Tetragonal Ta3Nb2Ru5 from first principles

The starting structure is that of TaRu (Pm-3m), with 2/5 of the Ta replaced by Nb in one ordered arrangement.

Method
Structure relaxed by PBEsol in the program VASP. Relaxed separately: the machine-learned potential PET-MAD-S 1.6.

Computing times, on virtual CPUs of a shared server
Method | k-points | One run
PBEsol (VASP) | 11×11×2 | 2.9 min on 2 CPUs
PET-MAD-S 1.6 | n/a | under 1 s on 1 CPU
One run is the wall time to compute the 10-atom cell from scratch, at fixed geometry with those k-points, plus any analysis of its bands, orbitals and charges, which differs between methods.

A machine-learned potential finds that this structure, once disturbed, distorts and gains at least 9 meV per atom. The density of states is a broadened average over interpolated bands, and can be 20% or more from the value at the Fermi level itself. The k-mesh alone can make changes of about 3% in the density of states, so its trend here is hardly resolved.

Structure
The crystal is tetragonal (P4/mmm). Its primitive cell in extended XYZ format, in Å:
10
Lattice="0 -2.1393 2.1393 0 2.1393 2.1393 -16.9582 0 0" pbc="T T T"
Nb -1.696 0 2.139
Nb -15.262 0 2.139
Ru 0 0 0
Ru -3.497 0 0
Ru -6.71 0 0
Ru -10.248 0 0
Ru -13.462 0 0
Ta -5.087 0 2.139
Ta -8.479 0 2.139
Ta -11.871 0 2.139

Stability
At 0 K, PET-MAD-S 1.6 finds no imaginary vibration in a supercell of 40 atoms.

Properties
Property | PBEsol | PET-MAD-S 1.6
Formation energy (eV/atom) | −0.246 | −0.315
Volume per atom (Å³) | 15.52 | 15.77
Bulk modulus (GPa) | n/a | 203
Density of states at E_F (states/eV per atom) | 1.00 | n/a

It has no band gap in PBEsol, and the states at the Fermi level are mainly Ru d, Nb d and Ta d.